Relaxed structures: CdHg5S4Te2

A uniaxial stress strained CdHg5S4Te2 along [11-20]. Positive strain is tensile. Indices refer to the conventional cell of the ordered crystal (P3m1). The atoms and the rest of the lattice relaxed, so that the only stress is the imposed one.

CdHg5S4Te2 (P3m1), relaxed in SOGGA (VASP):
{"group": "P3m1", "cell": {"a": 4.286, "c": 20.999}, "sites": [["Cd", "1b", "1/3", "2/3", 0.9875], ["Hg", "1b", "1/3", "2/3", 0.3348], ["Hg", "1b", "1/3", "2/3", 0.6774], ["Hg", "1c", "2/3", "1/3", 0.1428], ["Hg", "1c", "2/3", "1/3", 0.5237], ["Hg", "1c", "2/3", "1/3", 0.8333], ["S", "1b", "1/3", "2/3", 0.1088], ["S", "1b", "1/3", "2/3", 0.7994], ["S", "1c", "2/3", "1/3", 0.6432], ["S", "1c", "2/3", "1/3", 0.9554], ["Te", "1b", "1/3", "2/3", 0.4662], ["Te", "1c", "2/3", "1/3", 0.2775]]}

CdHg5S4Te2 (P3m1), relaxed in HISS (our DFT code):
{"group": "P3m1", "cell": {"a": 4.304, "c": 21.143}, "sites": [["Cd", "1b", "1/3", "2/3", 0.9885], ["Hg", "1b", "1/3", "2/3", 0.3348], ["Hg", "1b", "1/3", "2/3", 0.6774], ["Hg", "1c", "2/3", "1/3", 0.1444], ["Hg", "1c", "2/3", "1/3", 0.5224], ["Hg", "1c", "2/3", "1/3", 0.8338], ["S", "1b", "1/3", "2/3", 0.1093], ["S", "1b", "1/3", "2/3", 0.7984], ["S", "1c", "2/3", "1/3", 0.6417], ["S", "1c", "2/3", "1/3", 0.9549], ["Te", "1b", "1/3", "2/3", 0.466], ["Te", "1c", "2/3", "1/3", 0.2784]]}

CdHg5S4Te2 (P3m1), +1% uniaxial strain along [11-20], relaxed in r2SCAN (our DFT code):
{"group": "Cm", "cell": {"a": 7.471, "b": 4.381, "c": 21.243, "beta": 90.02}, "sites": [["Cd", "2a", 0.3337, 0, 0.0121], ["Hg", "2a", 0.165, 0.5, 0.8565], ["Hg", "2a", 0.1653, 0.5, 0.166], ["Hg", "2a", 0.168, 0.5, 0.4773], ["Hg", "2a", 0.3337, 0, 0.3224], ["Hg", "2a", 0.3342, 0, 0.6656], ["S", "2a", 0.1691, 0.5, 0.0444], ["S", "2a", 0.1691, 0.5, 0.3573], ["S", "2a", 0.33, 0, 0.2009], ["S", "2a", 0.33, 0, 0.8915], ["Te", "2a", 0.1704, 0.5, 0.7222], ["Te", "2a", 0.3315, 0, 0.5338]]}

CdHg5S4Te2 (P3m1), +1% uniaxial strain along [11-20], relaxed in PBEsol (our DFT code):
{"group": "Cm", "cell": {"a": 7.406, "b": 4.34, "c": 21.029, "beta": 90.02}, "sites": [["Cd", "2a", 0.3339, 0, 0.0125], ["Hg", "2a", 0.1657, 0.5, 0.8574], ["Hg", "2a", 0.1657, 0.5, 0.1666], ["Hg", "2a", 0.1677, 0.5, 0.4765], ["Hg", "2a", 0.3334, 0, 0.6654], ["Hg", "2a", 0.3335, 0, 0.3225], ["S", "2a", 0.1689, 0.5, 0.3568], ["S", "2a", 0.1692, 0.5, 0.0444], ["S", "2a", 0.3304, 0, 0.2005], ["S", "2a", 0.3305, 0, 0.8913], ["Te", "2a", 0.1694, 0.5, 0.7224], ["Te", "2a", 0.3317, 0, 0.5337]]}

CdHg5S4Te2 (P3m1), +1% uniaxial strain along [11-20], relaxed in HISS (our DFT code):
{"group": "Cm", "cell": {"a": 7.417, "b": 4.347, "c": 21.099, "beta": 90.03}, "sites": [["Cd", "2a", 0.3332, 0, 0.0116], ["Hg", "2a", 0.1652, 0.5, 0.8558], ["Hg", "2a", 0.1656, 0.5, 0.1663], ["Hg", "2a", 0.1683, 0.5, 0.4778], ["Hg", "2a", 0.3336, 0, 0.3227], ["Hg", "2a", 0.3339, 0, 0.6654], ["S", "2a", 0.1684, 0.5, 0.0449], ["S", "2a", 0.1688, 0.5, 0.3582], ["S", "2a", 0.3304, 0, 0.8906], ["S", "2a", 0.3305, 0, 0.2014], ["Te", "2a", 0.17, 0.5, 0.7214], ["Te", "2a", 0.332, 0, 0.5339]]}

CdHg5S4Te2 (P3m1), +2% uniaxial strain along [11-20], relaxed in r2SCAN (our DFT code):
{"group": "Cm", "cell": {"a": 7.433, "b": 4.425, "c": 21.192, "beta": 90.07}, "sites": [["Cd", "2a", 0.3336, 0, 0.0123], ["Hg", "2a", 0.1622, 0.5, 0.8567], ["Hg", "2a", 0.1632, 0.5, 0.1661], ["Hg", "2a", 0.1683, 0.5, 0.4775], ["Hg", "2a", 0.3348, 0, 0.3225], ["Hg", "2a", 0.3374, 0, 0.6658], ["S", "2a", 0.1709, 0.5, 0.0442], ["S", "2a", 0.1719, 0.5, 0.3571], ["S", "2a", 0.326, 0, 0.8914], ["S", "2a", 0.3261, 0, 0.2007], ["Te", "2a", 0.1761, 0.5, 0.7221], ["Te", "2a", 0.3295, 0, 0.5336]]}

CdHg5S4Te2 (P3m1), +2% uniaxial strain along [11-20], relaxed in PBEsol (our DFT code):
{"group": "Cm", "cell": {"a": 7.368, "b": 4.382, "c": 20.982, "beta": 90.05}, "sites": [["Cd", "2a", 0.3343, 0, 0.0126], ["Hg", "2a", 0.1634, 0.5, 0.8574], ["Hg", "2a", 0.1639, 0.5, 0.1666], ["Hg", "2a", 0.168, 0.5, 0.4768], ["Hg", "2a", 0.3344, 0, 0.3226], ["Hg", "2a", 0.3357, 0, 0.6657], ["S", "2a", 0.1715, 0.5, 0.0442], ["S", "2a", 0.1717, 0.5, 0.3567], ["S", "2a", 0.3266, 0, 0.8912], ["S", "2a", 0.3267, 0, 0.2003], ["Te", "2a", 0.1743, 0.5, 0.7223], ["Te", "2a", 0.3294, 0, 0.5335]]}

CdHg5S4Te2 (P3m1), +2% uniaxial strain along [11-20], relaxed in HISS (our DFT code):
{"group": "Cm", "cell": {"a": 7.384, "b": 4.39, "c": 21.05, "beta": 90.06}, "sites": [["Cd", "2a", 0.3332, 0, 0.0118], ["Hg", "2a", 0.1637, 0.5, 0.856], ["Hg", "2a", 0.1643, 0.5, 0.1664], ["Hg", "2a", 0.1696, 0.5, 0.478], ["Hg", "2a", 0.3342, 0, 0.3228], ["Hg", "2a", 0.3346, 0, 0.6657], ["S", "2a", 0.1702, 0.5, 0.0447], ["S", "2a", 0.171, 0.5, 0.358], ["S", "2a", 0.3275, 0, 0.8904], ["S", "2a", 0.3276, 0, 0.2012], ["Te", "2a", 0.1733, 0.5, 0.7213], ["Te", "2a", 0.3308, 0, 0.5337]]}

CdHg5S4Te2 (P3m1), +3% uniaxial strain along [11-20], relaxed in r2SCAN (our DFT code):
{"group": "Cm", "cell": {"a": 7.395, "b": 4.468, "c": 21.14, "beta": 90.12}, "sites": [["Cd", "2a", 0.3335, 0, 0.0124], ["Hg", "2a", 0.1588, 0.5, 0.8568], ["Hg", "2a", 0.1604, 0.5, 0.1662], ["Hg", "2a", 0.1686, 0.5, 0.4777], ["Hg", "2a", 0.3363, 0, 0.3226], ["Hg", "2a", 0.3415, 0, 0.6661], ["S", "2a", 0.1727, 0.5, 0.044], ["S", "2a", 0.1748, 0.5, 0.357], ["S", "2a", 0.3216, 0, 0.8912], ["S", "2a", 0.3219, 0, 0.2005], ["Te", "2a", 0.1825, 0.5, 0.722], ["Te", "2a", 0.3274, 0, 0.5335]]}

CdHg5S4Te2 (P3m1), +3% uniaxial strain along [11-20], relaxed in PBEsol (our DFT code):
{"group": "Cm", "cell": {"a": 7.328, "b": 4.425, "c": 20.939, "beta": 90.1}, "sites": [["Cd", "2a", 0.3342, 0, 0.0125], ["Hg", "2a", 0.1599, 0.5, 0.8574], ["Hg", "2a", 0.1613, 0.5, 0.1665], ["Hg", "2a", 0.1682, 0.5, 0.4772], ["Hg", "2a", 0.3358, 0, 0.3227], ["Hg", "2a", 0.3399, 0, 0.666], ["S", "2a", 0.1733, 0.5, 0.044], ["S", "2a", 0.1748, 0.5, 0.3567], ["S", "2a", 0.322, 0, 0.8911], ["S", "2a", 0.3224, 0, 0.2003], ["Te", "2a", 0.181, 0.5, 0.7222], ["Te", "2a", 0.3272, 0, 0.5335]]}

CdHg5S4Te2 (P3m1), +3% uniaxial strain along [11-20], relaxed in SOGGA (VASP):
{"group": "Cm", "cell": {"a": 7.307, "b": 4.414, "c": 20.861, "beta": 90.12}, "sites": [["Cd", "2a", 0.3341, 0, 0.0126], ["Hg", "2a", 0.1593, 0.5, 0.8574], ["Hg", "2a", 0.1606, 0.5, 0.1667], ["Hg", "2a", 0.1683, 0.5, 0.4772], ["Hg", "2a", 0.3357, 0, 0.3229], ["Hg", "2a", 0.3411, 0, 0.666], ["S", "2a", 0.1735, 0.5, 0.044], ["S", "2a", 0.1749, 0.5, 0.3566], ["S", "2a", 0.3213, 0, 0.8908], ["S", "2a", 0.3217, 0, 0.2002], ["Te", "2a", 0.1823, 0.5, 0.7222], ["Te", "2a", 0.3272, 0, 0.5335]]}

CdHg5S4Te2 (P3m1), +3% uniaxial strain along [11-20], relaxed in HISS (our DFT code):
{"group": "Cm", "cell": {"a": 7.35, "b": 4.433, "c": 20.998, "beta": 90.11}, "sites": [["Cd", "2a", 0.3328, 0, 0.0119], ["Hg", "2a", 0.1614, 0.5, 0.856], ["Hg", "2a", 0.1625, 0.5, 0.1664], ["Hg", "2a", 0.1711, 0.5, 0.4783], ["Hg", "2a", 0.335, 0, 0.3229], ["Hg", "2a", 0.3363, 0, 0.666], ["S", "2a", 0.1717, 0.5, 0.0446], ["S", "2a", 0.1733, 0.5, 0.3579], ["S", "2a", 0.3242, 0, 0.8903], ["S", "2a", 0.3245, 0, 0.2011], ["Te", "2a", 0.1774, 0.5, 0.7211], ["Te", "2a", 0.3297, 0, 0.5335]]}

CdHg5S4Te2 (P3m1), +3% uniaxial strain along [11-20], other dimensions held, relaxed in r2SCAN (our DFT code):
{"group": "Cm", "cell": {"a": 7.513, "b": 4.468, "c": 21.283, "beta": 90.0}, "sites": [["Cd", "2a", 0.3339, 0, 0.9878], ["Hg", "2a", 0.1629, 0.5, 0.1434], ["Hg", "2a", 0.163, 0.5, 0.8339], ["Hg", "2a", 0.1685, 0.5, 0.5219], ["Hg", "2a", 0.3355, 0, 0.6774], ["Hg", "2a", 0.3361, 0, 0.3338], ["S", "2a", 0.1706, 0.5, 0.9559], ["S", "2a", 0.1716, 0.5, 0.6426], ["S", "2a", 0.3267, 0, 0.7993], ["S", "2a", 0.3271, 0, 0.1088], ["Te", "2a", 0.1744, 0.5, 0.2785], ["Te", "2a", 0.3297, 0, 0.4667]]}

CdHg5S4Te2 (P3m1), +3% uniaxial strain along [11-20], other dimensions held, relaxed in PBEsol (our DFT code):
{"group": "Cm", "cell": {"a": 7.442, "b": 4.425, "c": 21.078, "beta": 90.0}, "sites": [["Cd", "2a", 0.3343, 0, 0.9878], ["Hg", "2a", 0.1637, 0.5, 0.143], ["Hg", "2a", 0.1637, 0.5, 0.8336], ["Hg", "2a", 0.1683, 0.5, 0.5223], ["Hg", "2a", 0.335, 0, 0.6772], ["Hg", "2a", 0.335, 0, 0.3339], ["S", "2a", 0.1711, 0.5, 0.9559], ["S", "2a", 0.1714, 0.5, 0.6428], ["S", "2a", 0.3271, 0, 0.7994], ["S", "2a", 0.3274, 0, 0.1091], ["Te", "2a", 0.1734, 0.5, 0.2784], ["Te", "2a", 0.3296, 0, 0.4667]]}

CdHg5S4Te2 (P3m1), +3% uniaxial strain along [11-20], other dimensions held, relaxed in HISS (our DFT code):
{"group": "Cm", "cell": {"a": 7.455, "b": 4.433, "c": 21.143, "beta": 90.0}, "sites": [["Cd", "2a", 0.3336, 0, 0.9883], ["Hg", "2a", 0.1636, 0.5, 0.1442], ["Hg", "2a", 0.1637, 0.5, 0.8336], ["Hg", "2a", 0.1693, 0.5, 0.5214], ["Hg", "2a", 0.3344, 0, 0.334], ["Hg", "2a", 0.3353, 0, 0.6771], ["S", "2a", 0.1702, 0.5, 0.9553], ["S", "2a", 0.1711, 0.5, 0.6418], ["S", "2a", 0.3277, 0, 0.7987], ["S", "2a", 0.3279, 0, 0.1097], ["Te", "2a", 0.1728, 0.5, 0.2793], ["Te", "2a", 0.3305, 0, 0.4666]]}
